Relaxed structures: Hf4C3

Films of Hf4C3 with (10-11) faces were cut to different thicknesses. Each has the bulk's composition, and bare surfaces. The in-plane lattice was held at the bulk's, and all atoms relaxed.

The (10-11) surface of Hf4C3 (R-3m), 5.6 Å film, relaxed in r2SCAN:
14
Lattice="3.2896 0 0 -1.6448 10.6633 0 0 0 18.179" pbc="T T F"
C 1.645 7.552 6.608
Hf 0 6.449 7.074
Hf 0 1.294 7.21
C 0 10.616 7.691
Hf 1.645 9.038 8.232
Hf 1.645 3.652 8.397
C 0 2.346 9.069
C 0 7.554 9.11
Hf 1.645 6.247 9.782
Hf 1.645 0.861 9.947
C 1.645 9.946 10.488
Hf 0 8.606 10.969
Hf 0 3.45 11.105
C 1.645 2.348 11.571

The (10-11) surface of Hf4C3 (R-3m), 5.6 Å film, relaxed in PBEsol:
14
Lattice="3.2667 0 0 -1.6333 10.5693 0 0 0 18.179" pbc="T T F"
C 1.633 7.477 6.617
Hf 0 6.374 7.121
Hf 0 1.293 7.215
C 0 10.523 7.699
Hf 1.633 8.957 8.257
Hf 1.633 3.631 8.375
C 0 2.325 9.075
C 0 7.487 9.104
Hf 1.633 6.181 9.804
Hf 1.633 0.855 9.922
C 1.633 9.858 10.48
Hf 0 8.52 10.964
Hf 0 3.438 11.058
C 1.633 2.335 11.562

The (10-11) surface of Hf4C3 (R-3m), 8.5 Å film, relaxed in r2SCAN:
21
Lattice="3.2896 0 0 -1.6448 10.6633 0 0 0 20.9967" pbc="T T F"
C 1.645 7.659 6.625
Hf 0 1.304 7.119
Hf 0 6.598 7.134
C 1.645 0.012 7.646
Hf 1.645 3.7 8.255
Hf 1.645 9.077 8.341
C 0 2.429 9
C 0 7.613 9.168
Hf 1.645 0.899 9.838
Hf 1.645 6.279 9.945
C 1.645 10.154 10.498
Hf 0 3.366 11.051
Hf 0 8.745 11.158
C 1.645 2.032 11.829
C 1.645 7.216 11.997
Hf 0 0.567 12.656
Hf 0 5.944 12.742
C 0 9.633 13.351
Hf 1.645 3.047 13.862
Hf 1.645 8.341 13.878
C 0 1.986 14.372

The (10-11) surface of Hf4C3 (R-3m), 8.5 Å film, relaxed in PBEsol:
21
Lattice="3.2667 0 0 -1.6333 10.5693 0 0 0 20.9967" pbc="T T F"
C 1.633 7.576 6.652
Hf 0 1.284 7.126
Hf 0 6.506 7.198
C 0 10.551 7.659
Hf 1.633 3.673 8.245
Hf 1.633 8.998 8.383
C 0 2.394 8.99
C 0 7.523 9.196
Hf 1.633 0.894 9.822
Hf 1.633 6.208 9.988
C 1.633 10.064 10.498
Hf 0 3.352 11.008
Hf 0 8.666 11.174
C 1.633 2.037 11.801
C 1.633 7.166 12.007
Hf 0 0.562 12.613
Hf 0 5.886 12.752
C 0 9.578 13.337
Hf 1.633 3.054 13.798
Hf 1.633 8.276 13.871
C 0 1.984 14.345

The (10-11) surface of Hf4C3 (R-3m), 11.3 Å film, relaxed in r2SCAN:
28
Lattice="3.2896 0 0 -1.6448 10.6633 0 0 0 23.8144" pbc="T T F"
C 1.645 7.661 6.66
Hf 0 1.29 7.063
Hf 0 6.599 7.179
C 0 10.659 7.625
Hf 1.645 3.722 8.193
Hf 1.645 9.093 8.357
C 0 2.423 8.931
C 0 7.629 9.221
Hf 1.645 0.916 9.757
Hf 1.645 6.328 9.993
C 1.645 10.19 10.493
Hf 0 3.405 10.93
Hf 0 8.788 11.236
C 1.645 2.15 11.783
C 1.645 7.24 12.032
Hf 0 0.602 12.579
Hf 0 5.985 12.885
C 0 9.864 13.321
Hf 1.645 3.062 13.821
Hf 1.645 8.474 14.057
C 0 1.761 14.593
C 0 6.967 14.884
Hf 1.645 0.297 15.458
Hf 1.645 5.668 15.622
C 1.645 9.395 16.189
Hf 0 2.791 16.635
Hf 0 8.1 16.752
C 1.645 1.729 17.155

The (10-11) surface of Hf4C3 (R-3m), 11.3 Å film, relaxed in PBEsol:
28
Lattice="3.2667 0 0 -1.6333 10.5693 0 0 0 23.8144" pbc="T T F"
C 1.633 7.515 6.713
Hf 0 1.219 7.074
Hf 0 6.45 7.285
C 0 10.497 7.638
Hf 1.633 3.667 8.199
Hf 1.633 8.968 8.409
C 0 2.36 8.911
C 0 7.512 9.276
Hf 1.633 0.886 9.754
Hf 1.633 6.234 10.075
C 1.633 10.073 10.494
Hf 0 3.38 10.886
Hf 0 8.698 11.273
C 1.633 2.123 11.736
C 1.633 7.184 12.078
Hf 0 0.609 12.542
Hf 0 5.927 12.928
C 0 9.804 13.32
Hf 1.633 3.073 13.74
Hf 1.633 8.422 14.06
C 0 1.796 14.538
C 0 6.947 14.903
Hf 1.633 0.339 15.405
Hf 1.633 5.64 15.616
C 1.633 9.379 16.176
Hf 0 2.858 16.53
Hf 0 8.088 16.74
C 1.633 1.792 17.101

The (10-11) surface of Hf4C3 (R-3m), 14.1 Å film, relaxed in r2SCAN:
35
Lattice="3.2896 0 0 -1.6448 10.6633 0 0 0 26.6321" pbc="T T F"
C 1.645 7.65 6.667
Hf 0 1.266 7.039
Hf 0 6.593 7.197
C 0 10.65 7.608
Hf 1.645 3.727 8.166
Hf 1.645 9.086 8.368
C 0 2.422 8.888
C 0 7.63 9.232
Hf 1.645 0.932 9.733
Hf 1.645 6.325 10.018
C 1.645 10.2 10.481
Hf 0 3.45 10.887
Hf 0 8.807 11.238
C 1.645 2.16 11.742
C 1.645 7.286 12.06
Hf 0 0.621 12.517
Hf 0 6.043 12.894
C 0 9.899 13.316
Hf 1.645 3.093 13.738
Hf 1.645 8.514 14.115
C 0 1.85 14.572
C 0 6.975 14.89
Hf 1.645 0.328 15.394
Hf 1.645 5.685 15.745
C 1.645 9.599 16.151
Hf 0 2.81 16.614
Hf 0 8.204 16.899
C 1.645 1.505 17.4
C 1.645 6.714 17.744
Hf 0 0.05 18.264
Hf 0 5.408 18.466
C 0 9.149 19.024
Hf 1.645 2.542 19.435
Hf 1.645 7.87 19.593
C 0 1.485 19.965

The (10-11) surface of Hf4C3 (R-3m), 14.1 Å film, relaxed in PBEsol:
35
Lattice="3.2667 0 0 -1.6333 10.5693 0 0 0 26.6321" pbc="T T F"
C 1.633 7.496 6.729
Hf 0 1.207 7.069
Hf 0 6.433 7.307
C 0 10.488 7.633
Hf 1.633 3.669 8.194
Hf 1.633 8.959 8.418
C 0 2.357 8.897
C 0 7.507 9.292
Hf 1.633 0.89 9.74
Hf 1.633 6.23 10.097
C 1.633 10.073 10.491
Hf 0 3.402 10.873
Hf 0 8.707 11.275
C 1.633 2.123 11.717
C 1.633 7.208 12.107
Hf 0 0.609 12.505
Hf 0 5.973 12.943
C 0 9.812 13.316
Hf 1.633 3.082 13.689
Hf 1.633 8.446 14.128
C 0 1.847 14.525
C 0 6.932 14.915
Hf 1.633 0.347 15.357
Hf 1.633 5.653 15.759
C 1.633 9.551 16.141
Hf 0 2.824 16.536
Hf 0 8.164 16.892
C 1.633 1.548 17.34
C 1.633 6.698 17.735
Hf 0 0.096 18.214
Hf 0 5.386 18.438
C 0 9.136 18.999
Hf 1.633 2.622 19.325
Hf 1.633 7.848 19.563
C 0 1.559 19.903
